Relaxed structures: Mn2InTaO6

In Mn2InTaO6, every Mn atom was replaced by Cr, Fe or Cd. Each began in the structure of Mn2InTaO6, and the atoms and the lattice relaxed within its symmetry.

Mn2InTaO6 (R3), spin-polarized, relaxed in r2SCAN:
{"group": "R3", "cell": {"a": 5.363, "c": 14.218}, "sites": [["In", "3a", 0, 0, 0.7162], ["Mn", "3a", 0, 0, 0.0001], ["Mn", "3a", 0, 0, 0.4962], ["O", "9b", 0.0355, 0.3337, 0.28], ["O", "9b", 0.051, 0.6789, 0.7848], ["Ta", "3a", 0, 0, 0.2134]]}

Mn2InTaO6 (R3), spin-polarized, relaxed in PBEsol:
{"group": "R3", "cell": {"a": 5.327, "c": 14.198}, "sites": [["In", "3a", 0, 0, 0.7161], ["Mn", "3a", 0, 0, 0.0014], ["Mn", "3a", 0, 0, 0.4971], ["O", "9b", 0.0295, 0.3343, 0.2799], ["O", "9b", 0.047, 0.6731, 0.7843], ["Ta", "3a", 0, 0, 0.2134]]}

Mn2InTaO6 (R3), spin-polarized, relaxed in HSE06:
{"group": "R3", "cell": {"a": 5.369, "c": 14.233}, "sites": [["In", "3a", 0, 0, 0.7163], ["Mn", "3a", 0, 0, 0.4963], ["Mn", "3a", 0, 0, 0.9998], ["O", "9b", 0.0003, 0.3719, 0.9465], ["O", "9b", 0.053, 0.6818, 0.7851], ["Ta", "3a", 0, 0, 0.2131]]}

Mn2InTaO6 (R3), spin-polarized, relaxed in HISS:
{"group": "R3", "cell": {"a": 5.355, "c": 14.163}, "sites": [["In", "3a", 0, 0, 0.7162], ["Mn", "3a", 0, 0, 0.4957], ["Mn", "3a", 0, 0, 0.9988], ["O", "9b", 0.0001, 0.3739, 0.9468], ["O", "9b", 0.0545, 0.6845, 0.7854], ["Ta", "3a", 0, 0, 0.2129]]}

Cr2InTaO6 (R3), spin-polarized, unstable to distortion according to a learned potential, relaxed in PBEsol:
{"group": "R3", "cell": {"a": 5.109, "c": 14.731}, "sites": [["Cr", "3a", 0, 0, 0.4805], ["Cr", "3a", 0, 0, 0.9906], ["In", "3a", 0, 0, 0.2784], ["O", "9b", 0.021, 0.3518, 0.0613], ["O", "9b", 0.0543, 0.705, 0.5519], ["Ta", "3a", 0, 0, 0.7908]]}

Cr2InTaO6 (R3), spin-polarized, unstable to distortion according to a learned potential, relaxed in HSE06 (doubtful: this method may have relaxed the cell to another structure than the given one):
{"group": "R3", "cell": {"a": 5.256, "c": 14.689}, "sites": [["Cr", "3a", 0, 0, 0.0284], ["Cr", "3a", 0, 0, 0.478], ["In", "3a", 0, 0, 0.2779], ["O", "9b", 0.0164, 0.4031, 0.0582], ["O", "9b", 0.0271, 0.6804, 0.5419], ["Ta", "3a", 0, 0, 0.7954]]}

Cr2InTaO6 (R3), spin-polarized, unstable to distortion according to a learned potential, relaxed in HISS (doubtful: this method may have relaxed the cell to another structure than the given one):
{"group": "R3", "cell": {"a": 5.247, "c": 14.611}, "sites": [["Cr", "3a", 0, 0, 0.0261], ["Cr", "3a", 0, 0, 0.4787], ["In", "3a", 0, 0, 0.2785], ["O", "9b", 0.0161, 0.4081, 0.0585], ["O", "9b", 0.0248, 0.6771, 0.5418], ["Ta", "3a", 0, 0, 0.7954]]}

Fe2InTaO6 (R3), spin-polarized, relaxed in PBEsol:
{"group": "R3", "cell": {"a": 5.228, "c": 14.201}, "sites": [["Fe", "3a", 0, 0, 0.0054], ["Fe", "3a", 0, 0, 0.5068], ["In", "3a", 0, 0, 0.7182], ["O", "9b", 0.0118, 0.7144, 0.1148], ["O", "9b", 0.0223, 0.3422, 0.2774], ["Ta", "3a", 0, 0, 0.2133]]}

Cd2InTaO6 (R3), relaxed in PBEsol:
{"group": "R3", "cell": {"a": 5.525, "c": 14.179}, "sites": [["Cd", "3a", 0, 0, 0.0103], ["Cd", "3a", 0, 0, 0.5185], ["In", "3a", 0, 0, 0.2856], ["O", "9b", 0.0295, 0.627, 0.5441], ["O", "9b", 0.0598, 0.3397, 0.3823], ["Ta", "3a", 0, 0, 0.7862]]}

Cd2InTaO6 (R3), relaxed in HSE06:
{"group": "R3", "cell": {"a": 5.526, "c": 14.228}, "sites": [["Cd", "3a", 0, 0, 0.4825], ["Cd", "3a", 0, 0, 0.9895], ["In", "3a", 0, 0, 0.7144], ["O", "9b", 0.007, 0.3955, 0.9508], ["O", "9b", 0.0705, 0.7083, 0.7893], ["Ta", "3a", 0, 0, 0.2134]]}

Cd2InTaO6 (R3), relaxed in HISS:
{"group": "R3", "cell": {"a": 5.498, "c": 14.148}, "sites": [["Cd", "3a", 0, 0, 0.4827], ["Cd", "3a", 0, 0, 0.9888], ["In", "3a", 0, 0, 0.7144], ["O", "9b", 0.0064, 0.3951, 0.951], ["O", "9b", 0.0703, 0.7085, 0.7894], ["Ta", "3a", 0, 0, 0.2132]]}

Cd2InTaO6 (R3), held on the lattice of Mn2InTaO6, relaxed in r2SCAN:
{"group": "R3", "cell": {"a": 5.364, "c": 14.219}, "sites": [["Cd", "3a", 0, 0, 0.0103], ["Cd", "3a", 0, 0, 0.5162], ["In", "3a", 0, 0, 0.2863], ["O", "9b", 0.0268, 0.6227, 0.544], ["O", "9b", 0.0587, 0.3346, 0.3826], ["Ta", "3a", 0, 0, 0.7868]]}

Cd2InTaO6 (R3), held on the lattice of Mn2InTaO6, relaxed in PBEsol:
{"group": "R3", "cell": {"a": 5.327, "c": 14.198}, "sites": [["Cd", "3a", 0, 0, 0.0097], ["Cd", "3a", 0, 0, 0.5161], ["In", "3a", 0, 0, 0.2863], ["O", "9b", 0.0271, 0.6242, 0.5442], ["O", "9b", 0.0561, 0.3335, 0.3827], ["Ta", "3a", 0, 0, 0.7867]]}

Cd2InTaO6 (R3), held on the lattice of Mn2InTaO6, relaxed in HSE06:
{"group": "R3", "cell": {"a": 5.368, "c": 14.233}, "sites": [["Cd", "3a", 0, 0, 0.4841], ["Cd", "3a", 0, 0, 0.9897], ["In", "3a", 0, 0, 0.7136], ["O", "9b", 0.0024, 0.3924, 0.9506], ["O", "9b", 0.0704, 0.7102, 0.7893], ["Ta", "3a", 0, 0, 0.2129]]}

Cd2InTaO6 (R3), held on the lattice of Mn2InTaO6, relaxed in HISS:
{"group": "R3", "cell": {"a": 5.355, "c": 14.161}, "sites": [["Cd", "3a", 0, 0, 0.0107], ["Cd", "3a", 0, 0, 0.5158], ["In", "3a", 0, 0, 0.2862], ["O", "9b", 0.0267, 0.6232, 0.544], ["O", "9b", 0.0591, 0.3357, 0.3826], ["Ta", "3a", 0, 0, 0.7872]]}
